Relaxed structures: TaMoGe2Si2

Films of TaMoGe2Si2 with (100) faces were cut to different thicknesses. Each has the bulk's composition, and bare surfaces. Indices refer to the conventional cell of the ordered crystal (C2/m). The in-plane lattice was held at the bulk's, and all atoms relaxed.

The (100) surface of TaMoGe2Si2 (C2/m), 4.1 Å film, relaxed in PBEsol (GPAW):
6
Lattice="3.2799 0 0 0 6.568 0 0 0 15.6924" pbc="T T F"
Ge 0 3.157 6.329
Si 0 0.072 6.802
Mo 1.64 1.646 7.846
Ta 1.64 4.93 7.846
Si 0 3.22 8.89
Ge 0 0.135 9.363

The (100) surface of TaMoGe2Si2 (C2/m), 8.1 Å film, relaxed in PBEsol (GPAW):
12
Lattice="3.2799 0 0 0 6.568 0 0 0 19.7661" pbc="T T F"
Ge 0 3.161 6.518
Si 0 0.142 6.719
Ta 1.64 4.916 7.807
Mo 1.64 1.664 7.916
Si 0 3.332 9.194
Ge 0 6.537 9.229
Ge 1.64 1.684 10.537
Si 1.64 4.889 10.572
Mo 0 6.557 11.85
Ta 0 3.305 11.959
Si 1.64 1.511 13.047
Ge 1.64 5.06 13.248

The (100) surface of TaMoGe2Si2 (C2/m), 12.2 Å film, relaxed in PBEsol (GPAW):
18
Lattice="3.2799 0 0 0 6.568 0 0 0 23.8397" pbc="T T F"
Ge 0 3.149 6.514
Si 0 0.137 6.722
Ta 1.64 4.926 7.8
Mo 1.64 1.653 7.917
Si 0 3.315 9.174
Ge 0 6.548 9.241
Ge 1.64 1.652 10.587
Si 1.64 4.916 10.565
Mo 0 0.007 11.92
Ta 0 3.291 11.92
Si 1.64 1.666 13.275
Ge 1.64 4.931 13.253
Ge 0 0.034 14.599
Si 0 3.268 14.666
Mo 1.64 4.929 15.923
Ta 1.64 1.657 16.04
Si 0 6.446 17.118
Ge 0 3.433 17.326

The (100) surface of TaMoGe2Si2 (C2/m), 16.3 Å film, relaxed in PBEsol (GPAW):
24
Lattice="3.2799 0 0 0 6.568 0 0 0 27.9134" pbc="T T F"
Ge 0 3.156 6.517
Si 0 0.138 6.721
Ta 1.64 4.928 7.799
Mo 1.64 1.654 7.914
Si 0 3.316 9.178
Ge 0 6.548 9.243
Ge 1.64 1.651 10.588
Si 1.64 4.915 10.566
Mo 0 0.002 11.915
Ta 0 3.297 11.916
Si 1.64 1.645 13.258
Ge 1.64 4.937 13.264
Ge 0 0.007 14.65
Si 0 3.299 14.655
Ta 1.64 1.648 15.998
Mo 1.64 4.943 15.999
Si 0 0.03 17.347
Ge 0 3.294 17.326
Si 1.64 1.629 18.736
Ge 1.64 4.965 18.67
Mo 0 3.291 20
Ta 0 0.016 20.115
Si 1.64 4.806 21.193
Ge 1.64 1.789 21.396
